Relaxed structures: V3W6Cr2

The outermost plane of Cr on both faces of a (110) film of V3W6Cr2 was replaced by Mn, Fe or Mo. The film has 22 atoms in its cell. They relaxed, at the in-plane lattice that an earlier step gave it.

A (110) film of V3W6Cr2, about 8 Å thick (on the ordered crystal's own axes), relaxed in PBEsol:
22
Lattice="2.6667 0 0 -0.8692 13.8008 0 0 0 21.1338" pbc="T T F"
Cr 0.918 0.852 6.879
W 0.09 3.243 6.988
W 1.792 5.747 7.281
V 0.912 8.242 7.653
W 0.05 10.767 8.025
V 1.792 13.1 8.549
W 1.753 1.685 8.932
V 0.903 4.18 9.209
W 0.013 6.674 9.564
W 1.787 9.175 9.89
Cr 0.9 11.661 10.302
Cr 0.897 0.137 10.832
W 0.01 2.622 11.243
W 1.784 5.123 11.57
V 0.894 7.617 11.925
W 0.045 10.112 12.201
V 1.803 12.498 12.585
W 1.748 1.03 13.108
V 0.885 3.555 13.481
W 0.005 6.051 13.853
W 1.707 8.555 14.146
Cr 0.879 10.946 14.255

A (110) film of V3W6Cr2, about 8 Å thick (on the ordered crystal's own axes), relaxed in r2SCAN:
22
Lattice="2.6667 0 0 -0.8692 13.8008 0 0 0 21.1338" pbc="T T F"
Cr 0.917 0.858 6.841
W 0.091 3.254 6.951
W 1.8 5.769 7.246
V 0.919 8.255 7.614
W 0.049 10.763 7.993
V 1.789 13.099 8.534
W 1.747 1.69 8.909
V 0.899 4.182 9.192
W 0.013 6.677 9.552
W 1.789 9.178 9.884
Cr 0.9 11.657 10.302
Cr 0.898 0.14 10.832
W 0.008 2.619 11.25
W 1.785 5.121 11.582
V 0.898 7.615 11.942
W 0.05 10.107 12.225
V 1.806 12.499 12.6
W 1.749 1.034 13.14
V 0.879 3.542 13.52
W -0.003 6.029 13.888
W 1.706 8.544 14.183
Cr 0.88 10.94 14.293

A (110) film of V3W6Cr2, about 8 Å thick (on the ordered crystal's own axes), with Mn for the outermost Cr, spin-polarized, relaxed in PBEsol:
22
Lattice="2.6667 0 0 -0.8692 13.8008 0 0 0 20.3797" pbc="T T F"
Mn 0.949 0.823 6.417
W 0.034 3.259 6.618
W 1.794 5.758 6.91
V 0.905 8.259 7.275
W 0.038 10.764 7.658
V 1.766 13.085 8.173
W 1.791 1.691 8.551
V 0.897 4.182 8.834
W 0.013 6.68 9.188
W 1.78 9.182 9.523
Cr 0.895 11.669 9.945
Cr 0.902 0.128 10.435
W 0.017 2.616 10.856
W 1.785 5.117 11.191
V 0.9 7.615 11.546
W 0.006 10.106 11.829
V 1.829 12.513 12.207
W 1.76 1.034 12.722
V 0.893 3.538 13.105
W 0.004 6.039 13.47
W 1.764 8.539 13.762
Mn 0.848 10.974 13.963

A (110) film of V3W6Cr2, about 8 Å thick (on the ordered crystal's own axes), with Mn for the outermost Cr, spin-polarized, relaxed in r2SCAN (doubtful):
22
Lattice="2.6667 0 0 -0.8692 13.8008 0 0 0 20.3797" pbc="T T F"
Mn 0.961 0.762 6.179
W -0.017 3.271 6.552
W 1.784 5.774 6.887
V 0.887 8.271 7.257
W 0.027 10.749 7.651
V 1.745 13.064 8.192
W 1.8 1.699 8.492
V 0.895 4.191 8.811
W 0.009 6.687 9.186
W 1.779 9.187 9.556
Cr 0.901 11.665 9.956
Cr 0.897 0.133 10.424
W 0.018 2.611 10.824
W 1.789 5.111 11.193
V 0.903 7.607 11.569
W -0.003 10.098 11.888
V 1.85 12.534 12.188
W 1.77 1.048 12.729
V 0.911 3.526 13.123
W 0.013 6.023 13.492
W 1.814 8.526 13.828
Mn 0.836 11.036 14.201

A (110) film of V3W6Cr2, about 8 Å thick (on the ordered crystal's own axes), with Fe for the outermost Cr, spin-polarized, relaxed in PBEsol:
22
Lattice="2.6667 0 0 -0.8692 13.8008 0 0 0 20.3797" pbc="T T F"
Fe 0.923 0.842 6.471
W 0.045 3.254 6.623
W 1.788 5.757 6.91
V 0.899 8.257 7.281
W 0.028 10.759 7.662
V 1.778 13.089 8.157
W 1.782 1.683 8.548
V 0.896 4.176 8.829
W 0.008 6.677 9.188
W 1.772 9.177 9.524
Cr 0.892 11.669 9.948
Cr 0.905 0.128 10.432
W 0.026 2.62 10.855
W 1.79 5.12 11.191
V 0.902 7.622 11.551
W 0.015 10.114 11.832
V 1.817 12.509 12.223
W 1.77 1.038 12.717
V 0.898 3.54 13.099
W 0.009 6.041 13.47
W 1.753 8.543 13.757
Fe 0.875 10.955 13.908

A (110) film of V3W6Cr2, about 8 Å thick (on the ordered crystal's own axes), with Fe for the outermost Cr, spin-polarized, relaxed in r2SCAN (doubtful):
22
Lattice="2.6667 0 0 -0.8692 13.8008 0 0 0 20.3797" pbc="T T F"
Fe 0.937 0.851 6.321
W 0.039 3.289 6.569
W 1.798 5.801 6.877
V 0.906 8.284 7.256
W 0.03 10.747 7.641
V 1.762 13.063 8.183
W 1.776 1.693 8.494
V 0.891 4.186 8.803
W 0.009 6.685 9.184
W 1.781 9.185 9.545
Cr 0.907 11.662 9.958
Cr 0.89 0.135 10.422
W 0.017 2.612 10.835
W 1.789 5.113 11.196
V 0.907 7.611 11.577
W 0.022 10.104 11.886
V 1.833 12.536 12.196
W 1.768 1.051 12.739
V 0.892 3.513 13.124
W -0.001 5.996 13.502
W 1.758 8.508 13.811
Fe 0.86 10.946 14.058

A (110) film of V3W6Cr2, about 8 Å thick (on the ordered crystal's own axes), with Mo for the outermost Cr, relaxed in PBEsol:
22
Lattice="2.6667 0 0 -0.8692 13.8008 0 0 0 20.3797" pbc="T T F"
Mo 0.943 0.793 6.327
W 0.077 3.3 6.578
W 1.777 5.783 6.898
V 0.912 8.256 7.292
W 0.041 10.76 7.668
V 1.783 13.074 8.182
W 1.765 1.693 8.524
V 0.9 4.188 8.813
W 0.01 6.679 9.194
W 1.782 9.175 9.541
Cr 0.898 11.656 9.95
Cr 0.899 0.141 10.429
W 0.015 2.622 10.839
W 1.787 5.118 11.185
V 0.897 7.609 11.567
W 0.032 10.104 11.856
V 1.812 12.525 12.198
W 1.756 1.037 12.711
V 0.885 3.541 13.088
W 0.02 6.014 13.482
W 1.721 8.497 13.801
Mo 0.855 11.004 14.053

A (110) film of V3W6Cr2, about 8 Å thick (on the ordered crystal's own axes), with Mo for the outermost Cr, relaxed in r2SCAN:
22
Lattice="2.6667 0 0 -0.8692 13.8008 0 0 0 20.3797" pbc="T T F"
Mo 0.942 0.794 6.288
W 0.077 3.312 6.539
W 1.782 5.803 6.864
V 0.92 8.273 7.255
W 0.045 10.759 7.638
V 1.782 13.075 8.168
W 1.76 1.7 8.5
V 0.896 4.191 8.794
W 0.009 6.682 9.183
W 1.786 9.179 9.536
Cr 0.898 11.652 9.951
Cr 0.899 0.145 10.429
W 0.012 2.618 10.844
W 1.788 5.115 11.197
V 0.901 7.606 11.585
W 0.037 10.097 11.88
V 1.813 12.523 12.211
W 1.753 1.038 12.741
V 0.878 3.525 13.125
W 0.015 5.994 13.516
W 1.721 8.485 13.841
Mo 0.856 11.004 14.092
